Triclinic MoPt2SeS4Te from first principles

MoPt2SeS4Te was modelled from ZrPt2Se5Te (Cm; itself made from PtSe2 by substitution) by replacing Zr by Mo, then replacing 80% of the Se by S in an ordered pattern.

The geometry is from r2SCAN+rVV10 (VASP, 450 eV cutoff). Single-point runs followed with the hybrid HSE06 (VASP).

Computing times, on virtual CPUs of a shared Intel Xeon server
Method | k-points | One run
r2SCAN+rVV10 (VASP) | 5×5×4 | 5.8 min on 2 CPUs
r2SCAN (VASP) | 5×5×4 | 9.3 min on 1 CPU
MS-B86bl (VASP) | 5×5×4 | 6.6 min on 1 CPU
CAM-B3LYP (VASP) | 3×3×2 | 5.7 min on 6 CPUs
HSE06 (VASP) | 3×3×2 | 5.2 min on 6 CPUs
One run is the wall time to compute the 9-atom cell from scratch, at fixed geometry with those k-points, plus any analysis of its bands, orbitals and charges, which differs between methods.

Spin-orbit coupling is left out of the properties listed below, though the crystal holds Pt and Te. The formation energy's elemental references include the S8 molecule.

{"space_group": "P1 (No. 1)", "abc_angstrom": [6.044, 6.181, 6.25], "angles": [81.45, 71.53, 60.77], "sites": [["S", "1a", 0.0623, 0.6523, 0.778], ["Se", "1a", 0.2533, 0.322, 0.2303], ["S", "1a", 0.583, 0.6821, 0.2021], ["S", "1a", 0.7133, 0.336, 0.779], ["S", "1a", 0.9269, 0.0063, 0.2688], ["Mo", "1a", 0.7477, 0.9954, 0.0068], ["Te", "1a", 0.4245, 0.0003, 0.737], ["Pt", "1a", 0.3105, 0.6745, 0.0003], ["Pt", "1a", 0.9786, 0.331, 0.9976]]}

Its r2SCAN+rVV10 energy of mixing from MoPt2Se5Te and MoPt2S5Te in the Cm structure is −4 meV/atom.

Property | Method and value
Band gap (eV) | r2SCAN+rVV10 gives 0.26, HSE06 gives 0.67
Formation energy (eV/atom) | r2SCAN+rVV10 gives −0.421
Volume per atom (Å³) | r2SCAN+rVV10 gives 21.47

CAM-B3LYP typically makes a semiconductor's gap 2.5 eV too wide. The hybrid CAM-B3LYP in the program VASP disagrees on the band gap, giving 2.95 eV. The tight-binding model GFN1-xTB has no result, as its cell changes shape by over a third as it relaxes.